Relaxed structures from a DFT study of Si on O's site in Ga2O3 (C2/m)

They can include metastable forms and reference structures, such as a clean host or a free molecule. Learned potentials proposed many of the starting structures, and made any amorphous part.

A periodic cell (Ga32O47Si, charge +4), relaxed in HSE06:
80
Lattice="7.5168 1.5199 -5.6385 -6.1282 7.5993 -0.0024 4.7396 7.5993 5.6432" pbc="T T T"
O 3.46 6.044 -5.315
Ga 5.344 6.113 -4.662
Ga 5.326 3.129 -4.55
O 7.214 3.007 -4.216
O 1.355 7.581 -4.144
Ga 8.192 4.57 -3.996
Ga 2.247 5.979 -3.928
Ga 2.24 9.183 -3.916
O 5.013 7.648 -3.567
O 4.928 1.402 -3.439
O 4.996 4.637 -3.415
O 2.502 3.004 -2.288
O 2.631 6.073 -2.156
O 8.298 7.711 -2.172
Ga 6.095 8.15 -2.217
O 2.463 12.242 -2.203
O 2.614 9.163 -2.139
Ga -0.628 6.144 -1.661
Ga 5.375 10.489 -1.695
Ga 5.35 4.746 -1.627
Ga -0.621 9.226 -1.611
O 0.295 4.603 -1.425
O 0.328 7.673 -1.361
O 0.271 10.796 -1.393
O 6.388 12.041 -1.364
O 6.278 6.418 -1.157
Ga 2.206 4.529 -1.093
Ga 2.247 7.619 -1.084
Ga 2.152 1.575 -1.034
Ga 8.307 6.089 -1.044
Ga 8.525 9.24 -1.027
Ga 2.179 10.692 -1.05
O -2.03 6.113 -0.456
O -2.032 9.158 -0.409
O 4.047 10.694 -0.368
O 4.073 13.76 -0.382
O 4.052 4.574 -0.327
O 10.287 9.05 -0.345
O 4.296 7.586 -0.145
O 2.004 3.064 0.327
O 2.033 6.149 0.322
Si 5.953 7.444 0.332
O -4.105 7.633 0.31
O 7.726 7.645 0.358
O 2.011 9.133 0.358
O 8.176 10.555 0.379
O 2.022 12.281 0.375
Ga 4.446 15.19 0.836
Ga -2.235 7.657 0.885
Ga -2.224 10.651 1.039
Ga 3.93 12.133 0.985
Ga 3.776 6.054 1.143
O 5.786 8.969 1.146
Ga 3.801 9.128 1.112
O -0.281 4.596 1.377
O 5.763 6.178 1.383
O -0.311 10.693 1.366
O 5.826 12.165 1.376
O -0.347 7.625 1.483
Ga 0.708 6.117 1.557
Ga 6.723 10.542 1.598
Ga 0.654 12.225 1.649
Ga 0.663 9.17 1.654
Ga 2.164 15.279 2.142
O 3.497 4.547 2.239
O -2.606 9.129 2.15
O 3.586 10.685 2.202
O 3.524 13.919 2.159
O 3.423 7.592 2.282
O 1.142 9.155 3.434
O 1.109 12.195 3.41
O 1.047 15.22 3.487
Ga 4.157 7.595 3.932
Ga 4.027 10.678 3.985
Ga -2.047 12.064 3.957
O 5.009 9.156 4.252
O -1.134 13.623 4.339
Ga 0.784 10.678 4.561
Ga 0.781 13.666 4.614
O 2.694 10.626 5.289

A periodic cell (Ga32O47Si, charge +3, net moment 1 μB), relaxed in HSE06:
80
Lattice="7.5168 1.5199 -5.6385 -6.1282 7.5993 -0.0024 4.7396 7.5993 5.6432" pbc="T T T"
O 3.422 6.009 -5.288
Ga 5.358 3.044 -4.581
Ga 5.249 6.045 -4.554
O 7.242 3.012 -4.313
O 1.116 7.616 -4.27
Ga 8.197 4.535 -3.978
Ga 2.101 6.113 -3.97
Ga 2.114 9.12 -3.938
O 4.949 1.509 -3.515
O 4.912 4.524 -3.433
O 4.907 7.592 -3.424
O 8.68 7.463 -2.398
O 2.548 6.105 -2.196
O 2.551 9.12 -2.173
O 2.508 12.151 -2.212
O 2.598 3.076 -2.137
Ga -0.741 6.086 -1.701
Ga -0.744 9.146 -1.715
Ga 5.342 10.485 -1.679
Ga 5.383 4.618 -1.648
Ga 5.333 7.732 -1.646
Ga 5.408 13.59 -1.647
O 0.262 4.57 -1.398
O 6.358 6.185 -1.374
O 0.228 7.615 -1.385
O 0.239 10.67 -1.416
O 6.378 12.03 -1.388
Ga 8.271 6.058 -1.112
Ga 2.129 7.603 -1.059
Ga 2.134 10.655 -1.066
Ga 2.254 1.562 -0.957
Ga 2.181 4.605 -1.017
O -2.031 9.125 -0.352
O 10.363 9.091 -0.442
O 4.021 13.732 -0.378
O 4.058 4.622 -0.334
O -2.038 6.047 -0.343
O 4.03 10.638 -0.337
O 4.05 7.642 -0.218
Si 7.31 9.139 -0.213
O 1.987 6.114 0.346
O 1.935 9.122 0.331
O 1.985 12.187 0.348
O 2.024 3.072 0.381
O -4.118 7.589 0.36
O 8.033 7.701 0.365
O 8.016 10.557 0.4
Ga -2.26 7.583 1.033
Ga 3.744 9.141 1.016
Ga 3.871 12.175 1.032
Ga 3.995 15.19 1.022
Ga 3.872 6.064 1.073
O 6.124 9.12 1.111
Ga -2.259 10.671 1.067
O -0.381 4.47 1.311
O -0.38 10.706 1.325
O 5.778 6.098 1.448
O -0.376 7.575 1.44
O 5.789 12.231 1.369
Ga 0.547 6.001 1.494
Ga 0.51 9.161 1.499
Ga 0.659 12.163 1.662
Ga 6.862 7.48 1.83
Ga 6.747 10.785 1.841
O 3.547 4.572 2.234
O -2.585 9.104 2.189
O 3.696 10.604 2.19
O 3.494 13.714 2.169
O 3.448 7.616 2.425
O 1.19 9.241 3.222
O 1.194 12.129 3.415
O 1.146 15.192 3.538
Ga 1.807 7.589 3.636
Ga 4.012 10.639 4.008
Ga 4.405 7.561 4.106
O 5.145 9.185 4.188
O -1.014 13.537 4.293
Ga 0.771 10.629 4.528
Ga 0.868 13.601 4.643
O 2.629 10.508 5.255

A periodic cell (Ga32O47Si, charge +2), relaxed in HSE06:
80
Lattice="7.5168 1.5199 -5.6385 -6.1282 7.5993 -0.0024 4.7396 7.5993 5.6432" pbc="T T T"
O 3.413 6.024 -5.294
Ga 5.343 3.064 -4.544
Ga 5.254 6.069 -4.546
O 7.227 3.033 -4.299
O 1.109 7.612 -4.277
Ga 8.189 4.55 -3.976
Ga 2.094 6.111 -3.982
Ga 2.083 9.129 -3.956
O 4.99 1.517 -3.475
O 4.95 4.561 -3.405
O 4.902 7.59 -3.43
O 8.807 7.421 -2.421
O 2.518 6.08 -2.21
O 2.518 9.124 -2.193
O 2.494 12.149 -2.213
O 2.549 3.054 -2.105
Ga -0.735 6.075 -1.677
Ga 5.366 7.844 -1.651
Ga -0.731 9.156 -1.677
Ga 5.358 10.39 -1.666
Ga 5.415 4.673 -1.624
Ga 5.418 13.562 -1.646
O 0.25 4.547 -1.383
O 6.39 6.251 -1.368
O 0.233 7.611 -1.359
O 0.239 10.696 -1.39
O 6.393 11.987 -1.383
Ga 8.293 6.058 -1.118
Ga 2.151 7.594 -1.085
Ga 2.142 10.651 -1.07
Ga 2.178 4.594 -1.004
Ga 2.216 1.54 -0.931
O 10.331 9.087 -0.428
O 4.026 13.714 -0.373
O 4.063 4.619 -0.34
O -2.046 6.058 -0.337
O 4.027 7.628 -0.281
O -2.039 9.121 -0.343
O 4.011 10.646 -0.337
Si 7.437 9.143 -0.073
O 1.99 6.093 0.326
O 1.938 9.123 0.311
O 2.021 3.064 0.395
O -4.119 7.59 0.381
O 1.987 12.189 0.355
O 8.063 7.657 0.515
O 8.03 10.606 0.56
Ga 3.732 9.109 1.011
Ga 3.867 12.167 1.025
Ga 3.982 15.185 1.049
Ga 3.872 6.075 1.067
Ga -2.258 7.588 1.062
O 6.148 9.109 1.114
Ga -2.252 10.657 1.077
O -0.369 4.496 1.316
O -0.366 10.684 1.332
O 5.777 6.061 1.418
O 5.775 12.241 1.357
Ga 0.595 6.009 1.517
O -0.352 7.577 1.497
Ga 0.558 9.157 1.52
Ga 0.662 12.15 1.656
Ga 6.795 7.455 1.874
Ga 6.673 10.788 1.889
O 3.575 4.554 2.23
O -2.587 9.115 2.193
O 3.751 10.595 2.187
O 3.529 13.695 2.192
O 3.578 7.618 2.284
O 1.324 9.302 3.191
O 1.178 12.156 3.415
O 1.14 15.192 3.559
Ga 1.419 7.604 3.894
Ga 4.264 7.544 4.019
Ga 4.001 10.611 4.014
O 5.098 9.139 4.229
O -1.05 13.551 4.282
Ga 0.781 10.65 4.513
Ga 0.833 13.623 4.661
O 2.617 10.527 5.272

A periodic cell (Ga32O47Si, charge +1, net moment 1 μB), relaxed in HSE06:
80
Lattice="7.5168 1.5199 -5.6385 -6.1282 7.5993 -0.0024 4.7396 7.5993 5.6432" pbc="T T T"
O 3.418 6.077 -5.266
Ga 5.268 3.029 -4.603
Ga 5.259 6.068 -4.53
O 7.182 3.028 -4.303
O 1.054 7.61 -4.28
Ga 8.171 4.53 -3.965
Ga 2.058 6.114 -3.991
Ga 2.041 9.121 -3.972
O 4.932 1.505 -3.473
O 4.9 4.526 -3.433
O 4.968 7.596 -3.372
O 8.882 7.386 -2.413
O 2.511 6.073 -2.222
O 2.514 9.107 -2.217
O 2.526 12.126 -2.211
O 2.553 3.049 -2.123
Ga 5.387 4.549 -1.656
Ga -0.741 6.069 -1.671
Ga -0.742 9.109 -1.684
Ga 8.875 9.12 -1.702
Ga 5.469 7.669 -1.584
Ga 5.461 10.572 -1.597
O 0.252 4.55 -1.375
O 6.41 6.048 -1.406
O 0.239 7.591 -1.352
O 0.253 10.621 -1.407
O 6.422 12.19 -1.407
Ga 8.291 6.049 -1.09
Ga 2.169 7.589 -1.088
Ga 2.165 10.629 -1.072
Ga 2.175 4.585 -1.013
Ga 2.219 1.542 -0.934
O 4.06 4.578 -0.352
Si 7.084 9.145 -0.373
O 10.313 9.114 -0.432
O 4.033 13.71 -0.363
O -2.037 6.08 -0.314
O 4.03 7.593 -0.315
O -2.033 9.113 -0.322
O 4.024 10.65 -0.349
O 1.999 6.081 0.32
O 1.985 9.109 0.305
O 2.021 3.044 0.409
O -4.108 7.6 0.404
O 8.039 7.621 0.417
O 8.001 10.611 0.44
O 2.003 12.159 0.366
Ga 3.896 6.082 1.045
Ga 3.824 9.116 0.995
Ga 3.876 12.16 1.036
Ga 3.896 15.193 1.021
Ga -2.23 7.589 1.108
O 6.062 9.111 1.13
Ga -2.23 10.646 1.087
O -0.36 4.498 1.33
O -0.332 10.678 1.327
O 5.801 6.077 1.417
O 5.784 12.214 1.366
Ga 0.631 6 1.546
O -0.305 7.583 1.519
Ga 0.626 9.164 1.54
Ga 0.677 12.161 1.673
Ga 6.852 7.491 1.82
Ga 6.759 10.764 1.825
O 3.592 4.573 2.2
O 3.612 7.631 2.247
O 3.73 10.604 2.184
O 3.514 13.69 2.198
O -2.525 9.111 2.25
O 1.39 9.333 3.207
O 1.205 12.187 3.432
O 1.15 15.213 3.54
Ga 4.233 7.6 3.996
Ga 3.99 10.628 4.001
Ga -2.125 12.163 3.975
O 5.095 9.168 4.237
O -1.051 13.634 4.285
Ga 0.786 10.659 4.538
Ga 0.838 13.652 4.662
O 2.627 10.575 5.281

A periodic cell (Ga32O47Si), relaxed in HSE06:
80
Lattice="7.5168 1.5199 -5.6385 -6.1282 7.5993 -0.0024 4.7396 7.5993 5.6432" pbc="T T T"
O 3.417 6.12 -5.294
Ga 5.315 3.068 -4.585
Ga 5.298 6.07 -4.592
O 7.217 3.043 -4.287
O 1.081 7.603 -4.273
Ga 8.197 4.562 -3.963
Ga 2.071 6.085 -4.006
Ga 2.065 9.121 -3.973
O 4.949 1.501 -3.467
O 4.969 4.565 -3.419
O 4.894 7.561 -3.441
O 8.873 7.48 -2.278
O 2.553 3.027 -2.193
O 2.506 6.063 -2.224
O 2.496 9.103 -2.202
O 2.539 12.139 -2.199
Ga 5.403 4.488 -1.653
Ga 5.368 7.475 -1.664
Ga -0.748 9.077 -1.684
Ga 5.369 10.772 -1.67
Ga -0.711 6.046 -1.636
O 6.43 12.293 -1.465
O 0.289 4.544 -1.364
O 6.417 5.958 -1.396
O 0.254 10.574 -1.388
O 0.241 7.579 -1.326
Ga 8.677 9.13 -1.331
Ga 2.144 7.577 -1.07
Ga 2.145 10.633 -1.052
Ga 2.209 1.533 -0.997
Ga 2.177 4.563 -1.037
Ga 8.307 6.05 -1.016
Si 6.535 9.124 -0.718
O 4.056 4.55 -0.369
O 10.295 9.137 -0.388
O 4.11 13.645 -0.355
O -2.037 6.106 -0.335
O 3.966 7.539 -0.337
O -2.047 9.107 -0.348
O 3.974 10.667 -0.346
O 1.979 6.068 0.349
O 1.955 9.095 0.348
O 2.009 3.05 0.36
O -4.112 7.61 0.367
O 8.239 10.872 0.442
O 1.997 12.119 0.384
O 8.237 7.358 0.466
Ga 3.888 6.092 1.032
Ga 3.798 9.12 0.98
O 6.078 9.118 1.009
Ga -2.233 10.66 1.041
Ga 3.912 12.139 1.034
Ga -2.244 7.596 1.097
Ga 3.926 15.142 1.066
O 5.838 12.155 1.345
O -0.318 4.553 1.382
O 5.803 6.085 1.388
O -0.334 10.655 1.356
O -0.34 7.592 1.566
Ga 0.642 9.148 1.649
Ga 0.678 6.049 1.658
Ga 6.908 7.505 1.694
Ga 6.919 10.732 1.689
Ga 0.665 12.161 1.675
O 3.558 4.591 2.175
O 3.644 7.648 2.198
O -2.618 9.161 2.186
O 3.695 10.593 2.179
O 3.624 13.626 2.235
O 1.349 9.254 3.339
O 1.202 12.192 3.429
O 1.144 15.224 3.455
Ga -2.126 12.239 3.948
Ga 4.144 7.637 3.963
Ga 4.029 10.642 3.974
O 5.08 9.159 4.226
O -1.072 13.707 4.26
Ga 0.796 10.673 4.599
Ga 0.825 13.679 4.617
O 2.728 10.682 5.28

A periodic cell (Ga32O47Si, charge +4), relaxed in DD-RSH-CAM:
80
Lattice="7.5168 1.5199 -5.6385 -6.1282 7.5993 -0.0024 4.7396 7.5993 5.6432" pbc="T T T"
O 3.469 6.042 -5.303
Ga 5.353 6.117 -4.672
Ga 5.327 3.143 -4.555
O 7.212 3.011 -4.221
O 1.35 7.581 -4.182
Ga 8.183 4.576 -4
Ga 2.232 5.984 -3.936
Ga 2.219 9.178 -3.925
O 5.061 7.653 -3.58
O 4.923 1.408 -3.438
O 5.035 4.649 -3.415
O 2.462 3.006 -2.283
O 2.564 6.08 -2.155
O 8.267 7.722 -2.158
Ga 6.081 8.102 -2.183
O 2.412 12.249 -2.2
O 2.553 9.149 -2.142
Ga -0.647 6.131 -1.666
Ga 5.39 10.518 -1.706
Ga 5.363 4.737 -1.621
Ga -0.642 9.229 -1.615
O 0.277 4.598 -1.429
O 0.285 7.669 -1.366
O 0.263 10.786 -1.383
O 6.394 12.065 -1.363
Ga 2.193 4.53 -1.094
O 6.283 6.415 -1.131
Ga 2.167 7.616 -1.079
Ga 2.177 10.685 -1.062
Ga 2.146 1.576 -1.021
Ga 8.309 6.087 -1.024
Ga 8.541 9.26 -1.044
O -2.038 6.108 -0.455
O 4.037 4.575 -0.352
O 10.283 9.028 -0.356
O -2.04 9.17 -0.405
O 4.04 10.704 -0.402
O 4.077 13.759 -0.396
O 4.33 7.572 -0.101
O 2.002 3.067 0.333
O 2.028 6.163 0.336
O -4.09 7.64 0.333
Si 5.975 7.429 0.369
O 7.723 7.613 0.388
O 2.025 9.121 0.359
O 8.189 10.543 0.386
O 2.039 12.276 0.388
Ga 4.431 15.177 0.838
Ga -2.222 7.67 0.899
Ga -2.214 10.661 1.023
Ga 3.943 12.1 0.955
Ga 3.779 6.062 1.129
Ga 3.813 9.095 1.112
O 5.801 8.964 1.151
O -0.273 4.603 1.359
O 5.772 6.159 1.39
O -0.328 7.642 1.446
O -0.297 10.699 1.359
O 5.831 12.161 1.362
Ga 0.694 6.129 1.565
Ga 0.666 9.177 1.644
Ga 6.725 10.54 1.596
Ga 0.666 12.222 1.656
O -2.565 9.145 2.144
O 3.535 4.552 2.222
O 3.633 10.662 2.184
O 3.528 13.944 2.159
Ga 2.168 15.285 2.159
O 3.448 7.585 2.292
O 1.122 9.17 3.43
O 1.1 12.201 3.418
O 1.07 15.229 3.511
Ga 4.16 7.591 3.946
Ga -2.037 12.082 3.947
Ga 4.033 10.665 3.976
O 5.005 9.148 4.268
O -1.119 13.628 4.328
Ga 0.787 10.693 4.561
Ga 0.786 13.676 4.623
O 2.693 10.62 5.278

A periodic cell (Ga32O47Si, charge +3, net moment 1 μB), relaxed in DD-RSH-CAM:
80
Lattice="7.5168 1.5199 -5.6385 -6.1282 7.5993 -0.0024 4.7396 7.5993 5.6432" pbc="T T T"
O 3.43 6.015 -5.277
Ga 5.371 3.048 -4.584
Ga 5.256 6.053 -4.555
O 7.247 3.015 -4.31
O 1.125 7.614 -4.283
Ga 8.192 4.537 -3.984
Ga 2.096 6.111 -3.973
Ga 2.106 9.12 -3.94
O 4.998 1.511 -3.519
O 4.956 4.528 -3.437
O 4.953 7.594 -3.42
O 8.672 7.461 -2.405
O 2.512 6.102 -2.196
O 2.508 9.12 -2.171
O 2.472 12.147 -2.214
O 2.551 3.075 -2.129
Ga -0.739 6.08 -1.696
Ga -0.741 9.141 -1.713
Ga 5.345 10.503 -1.672
Ga 5.392 4.615 -1.648
Ga 5.34 7.723 -1.635
Ga 5.417 13.603 -1.649
O 0.252 4.565 -1.392
O 6.361 6.181 -1.363
O 0.22 7.61 -1.387
O 0.228 10.667 -1.403
O 6.377 12.041 -1.379
Ga 8.276 6.052 -1.117
Ga 2.114 7.601 -1.063
Ga 2.122 10.655 -1.068
Ga 2.174 4.601 -1.015
Ga 2.244 1.558 -0.949
O 10.36 9.086 -0.457
O -2.05 6.047 -0.355
O -2.042 9.125 -0.368
O 4.018 13.734 -0.391
O 4.053 4.621 -0.348
O 4.015 10.641 -0.35
O 4.037 7.645 -0.222
Si 7.329 9.135 -0.168
O 1.991 6.106 0.344
O 1.931 9.123 0.331
O 2.033 3.068 0.393
O -4.104 7.593 0.385
O 8.044 7.701 0.392
O 8.023 10.555 0.419
O 1.991 12.189 0.36
Ga -2.251 7.585 1.034
Ga 3.72 9.143 1.004
Ga 3.876 12.174 1.027
Ga 4.006 15.186 1.022
Ga 3.872 6.059 1.059
O 6.141 9.116 1.122
Ga -2.253 10.671 1.061
O -0.373 4.474 1.303
O -0.375 10.705 1.315
O 5.776 6.1 1.441
O -0.362 7.574 1.4
O 5.795 12.227 1.364
Ga 0.552 6.002 1.491
Ga 0.508 9.162 1.499
Ga 0.649 12.165 1.655
Ga 6.851 7.481 1.831
Ga 6.739 10.779 1.84
O 3.582 4.574 2.228
O -2.536 9.108 2.189
O 3.731 10.597 2.184
O 3.538 13.708 2.167
O 3.449 7.614 2.423
O 1.171 9.241 3.218
O 1.153 12.137 3.413
O 1.096 15.189 3.544
Ga 1.796 7.59 3.638
Ga 4.019 10.632 4.005
Ga 4.394 7.565 4.095
O 5.131 9.181 4.224
O -1.021 13.548 4.301
Ga 0.773 10.638 4.522
Ga 0.858 13.606 4.653
O 2.622 10.505 5.243

A periodic cell (Ga32O47Si, charge +2), relaxed in DD-RSH-CAM:
80
Lattice="7.5168 1.5199 -5.6385 -6.1282 7.5993 -0.0024 4.7396 7.5993 5.6432" pbc="T T T"
O 3.421 6.028 -5.291
Ga 5.261 6.079 -4.556
Ga 5.352 3.079 -4.536
O 7.231 3.037 -4.303
O 1.117 7.609 -4.294
Ga 8.184 4.551 -3.984
Ga 2.088 6.108 -3.992
Ga 2.069 9.129 -3.962
O 5.054 1.522 -3.475
O 4.993 4.58 -3.407
O 4.936 7.589 -3.444
O 8.765 7.437 -2.419
O 2.478 6.077 -2.215
O 2.472 9.12 -2.194
O 2.461 12.14 -2.217
O 2.498 3.059 -2.088
Ga -0.734 6.073 -1.678
Ga 5.363 7.833 -1.656
Ga 8.909 9.118 -1.724
Ga -0.723 9.157 -1.672
Ga 5.357 10.411 -1.67
Ga 5.425 13.571 -1.65
Ga 5.423 4.674 -1.62
O 0.24 4.546 -1.377
O 6.398 6.247 -1.358
O 0.228 7.608 -1.36
O 0.236 10.698 -1.378
O 6.399 12 -1.374
Ga 8.3 6.042 -1.132
Ga 2.142 7.589 -1.085
Ga 2.135 10.644 -1.069
Ga 2.17 4.599 -0.996
Ga 2.204 1.542 -0.92
O 10.322 9.078 -0.453
O 4.059 4.628 -0.352
O -2.06 6.055 -0.357
O -2.051 9.121 -0.362
O 4.016 13.711 -0.39
O 4.008 7.624 -0.303
O 3.997 10.647 -0.344
Si 7.492 9.142 0.024
O 1.994 6.087 0.332
O 1.931 9.122 0.321
O 2.029 3.066 0.408
O -4.111 7.597 0.4
O 1.998 12.187 0.36
O 8.097 7.67 0.59
O 8.063 10.594 0.634
Ga 3.715 9.107 0.997
Ga 3.872 12.159 1.019
Ga 3.884 6.076 1.051
Ga -2.255 7.592 1.058
O 6.172 9.108 1.123
Ga -2.246 10.663 1.07
Ga 3.991 15.179 1.053
O -0.361 4.497 1.305
O -0.363 10.683 1.325
O 5.78 12.238 1.347
O 5.788 6.051 1.397
Ga 0.592 6.01 1.511
O -0.35 7.572 1.455
Ga 0.542 9.153 1.515
Ga 0.662 12.143 1.643
Ga 6.772 7.446 1.884
Ga 6.659 10.793 1.9
O 3.602 4.559 2.223
O -2.547 9.125 2.179
O 3.774 10.584 2.184
O 3.573 13.685 2.185
O 3.647 7.626 2.257
O 1.275 9.275 3.194
O 1.147 12.163 3.407
O 1.081 15.191 3.574
Ga 4.256 7.546 4.012
Ga 4.007 10.608 4.012
O 5.083 9.137 4.255
O -1.056 13.558 4.282
Ga 0.786 10.665 4.495
Ga 0.822 13.625 4.669
O 2.604 10.517 5.252

A periodic cell (Ga32O47Si, charge +1, net moment 1 μB), relaxed in DD-RSH-CAM:
80
Lattice="7.5168 1.5199 -5.6385 -6.1282 7.5993 -0.0024 4.7396 7.5993 5.6432" pbc="T T T"
O 3.424 6.081 -5.257
Ga 5.279 3.033 -4.605
Ga 5.265 6.071 -4.536
O 7.188 3.029 -4.302
O 1.062 7.608 -4.292
Ga 8.168 4.531 -3.969
Ga 2.054 6.112 -3.994
Ga 2.035 9.121 -3.973
O 4.976 1.506 -3.477
O 4.945 4.529 -3.436
O 5.007 7.596 -3.378
O 8.848 7.398 -2.411
O 2.474 6.072 -2.221
O 2.472 9.106 -2.212
O 2.487 12.124 -2.209
O 2.512 3.052 -2.115
Ga 5.396 4.55 -1.655
Ga -0.737 6.068 -1.667
Ga -0.737 9.107 -1.683
Ga 8.864 9.117 -1.683
Ga 5.466 7.664 -1.582
Ga 5.46 10.581 -1.592
O 0.243 4.55 -1.366
O 6.408 6.049 -1.393
O 0.234 7.589 -1.352
O 0.244 10.621 -1.391
O 6.416 12.195 -1.396
Ga 8.292 6.044 -1.088
Ga 2.161 7.587 -1.086
Ga 2.156 10.628 -1.07
Ga 2.17 4.585 -1.009
Ga 2.211 1.542 -0.928
O 10.314 9.114 -0.453
O 4.055 4.579 -0.364
Si 7.09 9.151 -0.359
O 4.013 10.651 -0.352
O 4.029 13.713 -0.373
O -2.049 6.079 -0.327
O 4.018 7.591 -0.324
O -2.044 9.114 -0.339
O 2.005 6.074 0.326
O 1.985 9.11 0.311
O 2.03 3.04 0.42
O -4.102 7.603 0.42
O 8.055 7.612 0.444
O 2.01 12.158 0.379
O 8.013 10.616 0.461
Ga 3.903 6.08 1.036
Ga 3.813 9.116 0.985
Ga 3.881 12.159 1.034
Ga 3.905 15.188 1.024
Ga -2.227 7.591 1.105
O 6.094 9.112 1.127
Ga -2.226 10.649 1.082
O -0.353 4.5 1.323
O -0.331 10.677 1.323
O 5.807 6.073 1.407
O 5.789 12.211 1.365
Ga 0.63 6.003 1.542
O -0.299 7.581 1.475
Ga 0.618 9.161 1.537
Ga 0.671 12.158 1.668
Ga 6.846 7.484 1.819
Ga 6.763 10.767 1.825
O 3.619 4.578 2.198
O 3.657 7.634 2.234
O -2.486 9.116 2.246
O 3.755 10.597 2.18
O 3.555 13.684 2.198
O 1.349 9.316 3.209
O 1.164 12.19 3.432
O 1.101 15.211 3.544
Ga 4.239 7.604 3.989
Ga 3.998 10.626 3.999
Ga -2.119 12.169 3.974
O 5.085 9.169 4.263
O -1.057 13.638 4.289
Ga 0.786 10.665 4.533
Ga 0.83 13.653 4.669
O 2.622 10.57 5.267

A periodic cell (Ga32O47Si), relaxed in DD-RSH-CAM:
80
Lattice="7.5168 1.5199 -5.6385 -6.1282 7.5993 -0.0024 4.7396 7.5993 5.6432" pbc="T T T"
O 3.423 6.124 -5.283
Ga 5.322 3.07 -4.588
Ga 5.305 6.068 -4.599
O 7.223 3.041 -4.288
O 1.088 7.6 -4.285
Ga 8.193 4.561 -3.965
Ga 2.068 6.083 -4.006
Ga 2.058 9.119 -3.974
O 4.989 1.499 -3.471
O 5.019 4.564 -3.422
O 4.94 7.559 -3.447
O 8.828 7.487 -2.278
O 2.514 3.028 -2.191
O 2.474 6.063 -2.221
O 2.458 9.102 -2.197
O 2.503 12.136 -2.197
Ga 5.41 4.489 -1.652
Ga 5.364 7.466 -1.662
Ga -0.741 9.077 -1.684
Ga 5.365 10.78 -1.666
Ga -0.705 6.045 -1.633
O 0.286 4.545 -1.354
O 6.412 5.957 -1.381
O 0.246 10.575 -1.374
O 6.421 12.295 -1.448
O 0.238 7.578 -1.328
Ga 8.664 9.131 -1.33
Ga 2.137 7.573 -1.066
Ga 2.206 1.533 -0.995
Ga 2.174 4.561 -1.033
Ga 8.306 6.048 -1.01
Ga 2.137 10.636 -1.048
Si 6.53 9.123 -0.717
O 4.051 4.548 -0.38
O -2.055 9.108 -0.364
O 10.283 9.138 -0.407
O 4.107 13.643 -0.366
O -2.047 6.106 -0.349
O 3.954 7.537 -0.344
O 3.962 10.666 -0.348
O 2.018 3.048 0.371
O 1.986 6.062 0.356
O -4.105 7.61 0.382
O 1.955 9.098 0.356
O 2.003 12.118 0.395
O 8.25 7.334 0.489
O 8.253 10.897 0.463
Ga 3.894 6.095 1.026
Ga 3.781 9.12 0.979
O 6.107 9.118 1.005
Ga -2.23 10.666 1.037
Ga 3.917 12.137 1.029
Ga -2.239 7.597 1.091
Ga 3.932 15.132 1.07
O -0.333 10.66 1.35
O 5.844 12.154 1.339
O -0.309 4.551 1.369
O 5.808 6.085 1.378
O -0.329 7.592 1.521
Ga 0.63 9.151 1.643
Ga 0.673 6.049 1.65
Ga 6.908 7.5 1.694
Ga 6.921 10.735 1.688
Ga 0.661 12.162 1.673
O 3.591 4.6 2.173
O 3.681 7.653 2.194
O -2.574 9.166 2.182
O 3.728 10.589 2.178
O 3.666 13.618 2.236
O 1.303 9.248 3.339
O 1.159 12.195 3.432
O 1.101 15.222 3.459
Ga -2.118 12.241 3.949
Ga 4.148 7.639 3.964
Ga 4.04 10.643 3.976
O 5.072 9.159 4.253
O -1.08 13.709 4.267
Ga 0.794 10.677 4.604
Ga 0.817 13.678 4.623
O 2.725 10.688 5.266

A periodic cell (Ga32O47Si, charge +3, atomic moments summing to 0.7 μB), relaxed in r2SCAN:
80
Lattice="7.5168 1.5199 -5.6385 -6.1282 7.5993 -0.0024 4.7396 7.5993 5.6432" pbc="T T T"
O 3.415 6.015 -5.29
Ga 5.339 3.04 -4.589
Ga 5.24 6.048 -4.543
O 7.226 3.007 -4.312
O 1.101 7.617 -4.275
Ga 8.196 4.526 -3.98
Ga 2.097 6.117 -3.967
Ga 2.108 9.118 -3.937
O 4.92 1.509 -3.51
O 4.888 4.519 -3.434
O 4.898 7.597 -3.417
O 8.679 7.44 -2.406
O 2.565 6.102 -2.197
O 2.571 9.115 -2.174
O 2.529 12.138 -2.217
O 2.616 3.073 -2.139
Ga 5.38 4.626 -1.652
Ga -0.748 6.085 -1.7
Ga -0.749 9.15 -1.714
Ga 5.354 10.465 -1.672
Ga 5.346 7.753 -1.639
Ga 5.403 13.576 -1.647
O 0.27 4.572 -1.401
O 6.367 6.191 -1.373
O 0.233 7.616 -1.39
O 0.245 10.677 -1.416
O 6.388 12.021 -1.387
Ga 8.278 6.045 -1.118
Ga 2.134 7.6 -1.062
Ga 2.141 10.646 -1.068
Ga 2.26 1.56 -0.96
Ga 2.187 4.603 -1.018
O 10.354 9.091 -0.431
O 4.017 13.731 -0.378
O 4.062 4.623 -0.329
O -2.031 6.042 -0.328
O -2.023 9.13 -0.34
O 4.037 10.635 -0.332
O 4.059 7.643 -0.212
Si 7.311 9.135 -0.219
O 1.993 6.115 0.343
O 8.041 7.696 0.348
O 1.937 9.12 0.329
O 1.987 12.184 0.342
O 2.022 3.068 0.376
O -4.121 7.59 0.36
O 8.017 10.561 0.381
Ga -2.265 7.585 1.041
Ga 3.747 9.139 1.025
Ga 3.869 12.178 1.032
Ga 3.974 15.195 1.016
Ga 3.877 6.066 1.07
O 6.109 9.116 1.107
Ga -2.264 10.673 1.07
O -0.389 4.459 1.312
O -0.384 10.72 1.331
O -0.378 7.576 1.446
O 5.783 12.233 1.362
Ga 0.544 5.995 1.486
O 5.777 6.103 1.452
Ga 0.507 9.171 1.498
Ga 0.67 12.17 1.664
Ga 6.867 7.489 1.833
Ga 6.745 10.781 1.837
O 3.529 4.576 2.235
O -2.591 9.105 2.194
O 3.692 10.61 2.197
O 3.472 13.716 2.169
O 3.445 7.614 2.424
O 1.193 9.266 3.218
O 1.223 12.139 3.415
O 1.178 15.195 3.543
Ga 1.795 7.589 3.634
Ga 4.01 10.64 4.014
Ga 4.396 7.554 4.106
O 5.147 9.183 4.187
O -1.01 13.526 4.286
Ga 0.777 10.641 4.527
Ga 0.874 13.608 4.646
O 2.624 10.509 5.259
